Computed properties of Ta3W3Au2 (R-3)

Ta3W3Au2 was built from Ta3Au (Pm-3n) by making a 2 + 2 superlattice of Ta and W (111) planes.

How was it computed?
Our DFT code relaxed the cell in r2SCAN, with our DFT code's soft PAW datasets, plane waves to 500 eV, Gaussian smearing of 0.1 eV. A copy was also relaxed with the hybrid HSE06 (our DFT code) and PBEsol (our DFT code).

Computing times, on virtual CPUs of a shared AMD EPYC server
Method | k-points | One run
r2SCAN (our DFT code) | 5×5×5 | 1.7 min on 1 CPU
r2SCAN (VASP) | 5×5×5 | not given
PBEsol (our DFT code) | 5×5×5 | 47 s on 1 CPU
MS1 (VASP) | 5×5×5 | not given
HISS (our DFT code) | 5×5×5 | 62 s on 8 CPUs
HSE06 (our DFT code) | 5×5×5 | 52 s on 8 CPUs
One run is the wall time to compute the 16-atom cell from scratch, at fixed geometry with those k-points, plus any analysis of its bands, orbitals and charges, which differs between methods.

HSE06 tends to make a metal's bands too wide and its moments too large, so a GGA is often nearer to measurement. The density of states is a broadened average over interpolated bands, and can be 20% or more from the value at the Fermi level itself.

Where are the atoms?
The crystal is trigonal (R-3). Its primitive cell in POSCAR format:
Ta3W3Au2
1.0
7.2113 0 0
-3.6057 6.2452 0
3.6057 -2.0817 5.9871
W Ta Au
6 6 4
Direct
0.1111 0.3692 0.3857
0.8889 0.6308 0.6143
0.3692 0.8725 0.6143
0.6308 0.1275 0.3857
0.1275 0.1111 0.6143
0.8725 0.8889 0.3857
0.6333 0.8759 0.8628
0.3667 0.1241 0.1372
0.8759 0.3799 0.1372
0.1241 0.6201 0.8628
0.6201 0.6333 0.1372
0.3799 0.3667 0.8628
0 0 0
0.5 0.5 0.5
0.2566 0.7434 0.2301
0.7434 0.2566 0.7699

What does the calculation predict?
Formation energy (eV/atom): r2SCAN gives 0.139, HSE06 gives 0.170, PBEsol gives 0.097
Volume per atom (Å³): r2SCAN gives 16.85, HSE06 gives 16.84, PBEsol gives 16.58
Bulk modulus (GPa): PBEsol gives 248
Density of states within 0.4 eV of E_F (states/eV per atom): r2SCAN gives 0.84, HSE06 gives 0.65, PBEsol gives 0.91

It has no band gap in r2SCAN, and the states at the Fermi level are mainly Ta d and W d. It has none in HISS or HSE06 either.

What is known of its stability?
At 0 K, PBEsol finds no imaginary vibration at the zone centre. In r2SCAN it is unstable against its elements.